Relaxed structures: CdO

Films of CdO with (0001) faces were cut to different thicknesses. Each has the bulk's composition, and bare surfaces. The in-plane lattice was held at the bulk's, and all atoms relaxed.

CdO (P63/m), relaxed in HSE06 (VASP):
{"group": "P6_3/m", "cell": {"a": 8.61, "c": 3.725}, "sites": [["Cd", "6h", 0.0834, 0.4061, 0.25], ["O", "6h", 0.0749, 0.6683, 0.25]]}

The (0001) surface of CdO (P63/m), 3.7 Å film, relaxed in HSE06 (VASP):
12
Lattice="8.6091 0 0 -4.3045 7.4557 0 0 0 14.8502" pbc="T T F"
O 3.31 0.54 6.451
O 6.487 2.596 6.451
O 3.117 4.319 6.451
Cd 5.432 0.891 6.838
Cd 2.36 2.306 6.838
Cd 5.122 4.259 6.838
Cd -0.817 3.196 8.012
Cd 1.945 5.15 8.012
Cd -1.128 6.565 8.012
O 1.187 3.136 8.399
O -2.182 4.859 8.399
O 0.995 6.916 8.399

The (0001) surface of CdO (P63/m), 3.7 Å film, relaxed in PBEsol (GPAW):
12
Lattice="8.5486 0 0 -4.2743 7.4033 0 0 0 14.8502" pbc="T T F"
O 3.359 0.561 6.424
O 6.383 2.628 6.424
O 3.081 4.214 6.424
Cd 5.453 0.948 7.032
Cd 2.369 2.207 7.032
Cd 5.001 4.249 7.032
Cd -0.727 3.155 7.818
Cd 1.906 5.197 7.818
Cd -1.179 6.455 7.818
O 1.193 3.189 8.427
O -2.109 4.775 8.427
O 0.916 6.842 8.427

The (0001) surface of CdO (P63/m), 3.7 Å film, relaxed in r2SCAN (VASP):
12
Lattice="8.6197 0 0 -4.3098 7.4649 0 0 0 14.8502" pbc="T T F"
O 3.34 0.534 6.424
O 6.487 2.626 6.424
O 3.102 4.305 6.424
Cd 5.458 0.923 6.9
Cd 2.381 2.277 6.9
Cd 5.091 4.265 6.9
Cd -0.781 3.2 7.95
Cd 1.929 5.188 7.95
Cd -1.148 6.542 7.95
O 1.207 3.16 8.426
O -2.177 4.839 8.426
O 0.97 6.931 8.426

The (0001) surface of CdO (P63/m), 5.6 Å film, relaxed in HSE06 (VASP):
18
Lattice="8.6091 0 0 -4.3045 7.4557 0 0 0 16.7004" pbc="T T F"
O 3.198 0.552 6.498
O 6.532 2.493 6.498
O 3.184 4.411 6.498
Cd 5.318 0.821 6.637
Cd 2.356 2.44 6.637
Cd 5.24 4.195 6.637
Cd -0.978 2.983 8.35
O 1.135 3.057 8.35
O -2.224 4.944 8.35
Cd 2.21 5.118 8.35
Cd -1.232 6.811 8.35
O 1.089 6.91 8.35
Cd 5.318 0.821 10.064
Cd 2.356 2.44 10.064
Cd 5.24 4.195 10.064
O 3.198 0.552 10.203
O 6.532 2.493 10.203
O 3.184 4.411 10.203

The (0001) surface of CdO (P63/m), 5.6 Å film, relaxed in PBEsol (GPAW):
18
Lattice="8.5486 0 0 -4.2743 7.4033 0 0 0 16.7004" pbc="T T F"
O 3.17 0.513 6.5
O 6.52 2.489 6.5
O 3.133 4.402 6.5
Cd 5.261 0.876 6.689
Cd 2.402 2.41 6.689
Cd 5.16 4.118 6.689
Cd -0.945 2.969 8.35
O 1.145 3.055 8.35
O -2.201 4.884 8.35
Cd 2.176 5.1 8.35
Cd -1.231 6.737 8.35
O 1.056 6.867 8.35
Cd 5.261 0.876 10.012
Cd 2.402 2.41 10.012
Cd 5.16 4.118 10.012
O 3.17 0.513 10.201
O 6.52 2.489 10.201
O 3.133 4.402 10.201

The (0001) surface of CdO (P63/m), 5.6 Å film, relaxed in r2SCAN (VASP):
18
Lattice="8.6197 0 0 -4.3098 7.4649 0 0 0 16.7004" pbc="T T F"
O 3.196 0.531 6.487
O 6.561 2.502 6.487
O 3.172 4.431 6.487
Cd 5.316 0.848 6.651
Cd 2.386 2.437 6.651
Cd 5.227 4.18 6.651
Cd -0.967 2.988 8.35
O 1.146 3.073 8.35
O -2.222 4.935 8.35
Cd 2.205 5.134 8.35
Cd -1.239 6.808 8.35
O 1.075 6.921 8.35
Cd 5.316 0.848 10.049
Cd 2.386 2.437 10.049
Cd 5.227 4.18 10.049
O 3.196 0.531 10.214
O 6.561 2.502 10.214
O 3.172 4.431 10.214

The (0001) surface of CdO (P63/m), 7.4 Å film, relaxed in HSE06 (VASP):
24
Lattice="8.6091 0 0 -4.3045 7.4557 0 0 0 18.5506" pbc="T T F"
O 3.248 0.54 6.47
O 6.517 2.542 6.47
O 3.149 4.373 6.47
Cd 5.364 0.839 6.679
Cd 2.349 2.391 6.679
Cd 5.201 4.226 6.679
Cd -1 3.028 8.292
Cd 2.183 5.075 8.292
Cd -1.182 6.808 8.292
O 1.12 3.025 8.369
O -2.245 4.973 8.369
O 1.124 6.913 8.369
O 3.18 0.542 10.181
O 6.549 2.483 10.181
O 3.184 4.43 10.181
Cd 5.487 0.647 10.259
Cd 2.122 2.38 10.259
Cd 5.305 4.428 10.259
Cd -0.896 3.229 11.872
Cd 1.956 5.065 11.872
Cd -1.06 6.617 11.872
O 1.156 3.083 12.081
O -2.213 4.913 12.081
O 1.057 6.915 12.081

The (0001) surface of CdO (P63/m), 7.4 Å film, relaxed in PBEsol (GPAW):
24
Lattice="8.5486 0 0 -4.2743 7.4033 0 0 0 18.5506" pbc="T T F"
O 3.243 0.498 6.479
O 6.496 2.56 6.479
O 3.084 4.346 6.479
Cd 5.326 0.9 6.762
Cd 2.391 2.341 6.762
Cd 5.106 4.162 6.762
Cd -0.97 3.023 8.293
Cd 2.141 5.052 8.293
Cd -1.171 6.732 8.293
O 1.127 3.009 8.393
O -2.233 4.923 8.393
O 1.105 6.875 8.393
O 3.169 0.528 10.158
O 6.507 2.481 10.158
O 3.147 4.395 10.158
Cd 5.445 0.672 10.258
Cd 2.133 2.352 10.258
Cd 5.244 4.38 10.258
Cd -0.832 3.241 11.788
Cd 1.883 5.062 11.788
Cd -1.051 6.503 11.788
O 1.191 3.058 12.072
O -2.222 4.843 12.072
O 1.031 6.906 12.072

The (0001) surface of CdO (P63/m), 7.4 Å film, relaxed in r2SCAN (VASP):
24
Lattice="8.6197 0 0 -4.3098 7.4649 0 0 0 18.5506" pbc="T T F"
O 3.259 0.517 6.455
O 6.542 2.564 6.455
O 3.128 4.384 6.455
Cd 5.373 0.872 6.707
Cd 2.378 2.376 6.707
Cd 5.179 4.217 6.707
Cd -0.991 3.039 8.287
Cd 2.173 5.087 8.287
Cd -1.182 6.803 8.287
O 1.13 3.032 8.379
O -2.249 4.97 8.379
O 1.119 6.927 8.379
O 3.191 0.537 10.171
O 6.559 2.494 10.171
O 3.18 4.433 10.171
Cd 5.492 0.662 10.263
Cd 2.137 2.378 10.263
Cd 5.301 4.426 10.263
Cd -0.869 3.248 11.844
Cd 1.932 5.089 11.844
Cd -1.063 6.593 11.844
O 1.182 3.081 12.096
O -2.232 4.901 12.096
O 1.051 6.948 12.096
